Crystal record: HfRuGa2 (Cmcm)

This crystal was derived from ZrCoGa2 (Cmcm) by replacing Zr by Hf, then replacing Co by Ru.

Method
Our DFT code relaxed the cell in r2SCAN, with our DFT code's soft PAW datasets, plane waves to 500 eV, Gaussian smearing of 0.1 eV. A copy was also relaxed with the hybrid HSE06 (our DFT code), PBEsol (our DFT code) and the machine-learned potential SevenNet-0.

Computing times, on virtual CPUs of a shared AMD EPYC server
Method | k-points | One run
r2SCAN (our DFT code) | 10×10×6 | 1.8 min on 1 CPU
r2SCAN (GPAW) | 10×10×6 | not given
PBEsol (our DFT code) | 10×10×6 | 66 s on 1 CPU
r2SCAN+rVV10 (our DFT code) | 10×10×6 | 71 s on 1 CPU
HSE06 (our DFT code) | 8×8×5 | 56 s on 8 CPUs
SevenNet-0 | n/a | under 1 s on 1 CPU
PBEsol+DMFT (w2dynamics) | 8×8×6 | not given
One run is the wall time to compute the 8-atom cell from scratch, at fixed geometry with those k-points, plus any analysis of its bands, orbitals and charges, which differs between methods. DMFT's k-points and times are for primitive cells, which can have fewer atoms, and one run covers its bands and all the iterations of its loop.

A machine-learned potential finds that this structure, once disturbed, distorts and gains at least 37 meV per atom. HSE06 tends to make a metal's bands too wide and its moments too large, so a GGA is often nearer to measurement. The density of states is a broadened average over interpolated bands, and can be 20% or more from the value at the Fermi level itself.

Structure
data_HfRuGa2
_symmetry_space_group_name_H-M 'Cmcm'
_symmetry_Int_Tables_number 63
_cell_length_a 4.269
_cell_length_b 9.716
_cell_length_c 6.26
_cell_angle_alpha 90
_cell_angle_beta 90
_cell_angle_gamma 90
loop_
_atom_site_label
_atom_site_fract_x
_atom_site_fract_y
_atom_site_fract_z
Ru1 0 0.1968 0.25
Ga1 0 0.6287 0.0496
Hf1 0 0.0841 0.75

Properties
Method | Formation energy (eV/atom) | Volume per atom (Å³) | Density of states at E_F (states/eV per atom) | Highest phonon at Γ (cm⁻¹)
r2SCAN | −0.482 | 16.23 | 0.65 | n/a
HSE06 | −0.537 | 16.32 | 0.54 | n/a
PBEsol | −0.455 | 15.98 | 0.70 | 259
SevenNet-0 | −0.512 | 16.41 | n/a | 230

It has no band gap in r2SCAN, and the states at the Fermi level are mainly Ru d and Hf d. It has none in HSE06 either. Dynamical mean-field theory (PBEsol+DMFT in w2dynamics; U = 4.7 eV and J = 0.62 eV on Ru d) describes the paramagnet at 600 K. Such results depend on U and J. The paramagnet is a Fermi liquid. It has a mass enhancement of 1.1 and no large unscreened d moment.

Stability
At 0 K, PBEsol finds it unstable, with imaginary vibration at the zone centre (down to 51i cm⁻¹).